Relaxed structures: CoPt4Ni4

In CoPt4Ni4, one Ni atom in 12 was replaced by Fe or Ag. All runs used one cell of 27 atoms, in which the atoms and the lattice relaxed.

Fe substituting for Ni in CoPt4Ni4 (I4/mmm), 1 in 12, spin-polarized, relaxed in r2SCAN:
{"group": "Imm2", "cell": {"a": 7.984, "b": 11.082, "c": 7.965}, "sites": [["Co", "2a", 0, 0, 0.0013], ["Co", "4d", 0, 0.3329, 0.9998], ["Fe", "2a", 0, 0, 0.338], ["Ni", "2a", 0, 0, 0.6566], ["Ni", "4c", 0.1592, 0.5, 0.5004], ["Ni", "4d", 0, 0.3333, 0.6598], ["Ni", "4d", 0, 0.3341, 0.3413], ["Ni", "8e", 0.1582, 0.1663, 0.4993], ["Pt", "4c", 0.1651, 0.5, 0.1664], ["Pt", "4c", 0.1663, 0.5, 0.8354], ["Pt", "8e", 0.1652, 0.1668, 0.8344], ["Pt", "8e", 0.1657, 0.1667, 0.1658]]}

Fe substituting for Ni in CoPt4Ni4 (I4/mmm), 1 in 12, spin-polarized, relaxed in PBEsol:
{"group": "Imm2", "cell": {"a": 7.932, "b": 10.958, "c": 7.915}, "sites": [["Co", "2a", 0, 0, 0.0011], ["Co", "4d", 0, 0.3335, 0.9999], ["Fe", "2a", 0, 0, 0.3409], ["Ni", "2a", 0, 0, 0.6579], ["Ni", "4c", 0.1605, 0.5, 0.5], ["Ni", "4d", 0, 0.3332, 0.6609], ["Ni", "4d", 0, 0.3338, 0.3396], ["Ni", "8e", 0.1594, 0.1661, 0.4991], ["Pt", "4c", 0.1654, 0.5, 0.1662], ["Pt", "4c", 0.1665, 0.5, 0.8347], ["Pt", "8e", 0.1654, 0.1665, 0.166], ["Pt", "8e", 0.1654, 0.1667, 0.8344]]}

Ag substituting for Ni in CoPt4Ni4 (I4/mmm), 1 in 12, spin-polarized, relaxed in r2SCAN:
{"group": "Imm2", "cell": {"a": 8.013, "b": 11.144, "c": 8.02}, "sites": [["Ag", "2a", 0, 0, 0.3531], ["Co", "2a", 0, 0, 0.9952], ["Co", "4d", 0, 0.3338, 0.9993], ["Ni", "2a", 0, 0, 0.6755], ["Ni", "4c", 0.1583, 0.5, 0.4982], ["Ni", "4d", 0, 0.3331, 0.3394], ["Ni", "4d", 0, 0.3341, 0.6572], ["Ni", "8e", 0.1642, 0.172, 0.5036], ["Pt", "4c", 0.1614, 0.5, 0.8313], ["Pt", "4c", 0.1658, 0.5, 0.1634], ["Pt", "8e", 0.1657, 0.167, 0.8336], ["Pt", "8e", 0.1672, 0.1685, 0.1625]]}

Ag substituting for Ni in CoPt4Ni4 (I4/mmm), 1 in 12, spin-polarized, relaxed in PBEsol:
{"group": "Imm2", "cell": {"a": 7.962, "b": 11.026, "c": 7.956}, "sites": [["Ag", "2a", 0, 0, 0.3523], ["Co", "2a", 0, 0, 0.9951], ["Co", "4d", 0, 0.3334, 0.9994], ["Ni", "2a", 0, 0, 0.6758], ["Ni", "4c", 0.1612, 0.5, 0.4986], ["Ni", "4d", 0, 0.3331, 0.3376], ["Ni", "4d", 0, 0.3335, 0.6589], ["Ni", "8e", 0.1655, 0.1711, 0.5029], ["Pt", "4c", 0.1617, 0.5, 0.8314], ["Pt", "4c", 0.1659, 0.5, 0.1638], ["Pt", "8e", 0.1658, 0.167, 0.8336], ["Pt", "8e", 0.1672, 0.1682, 0.1628]]}
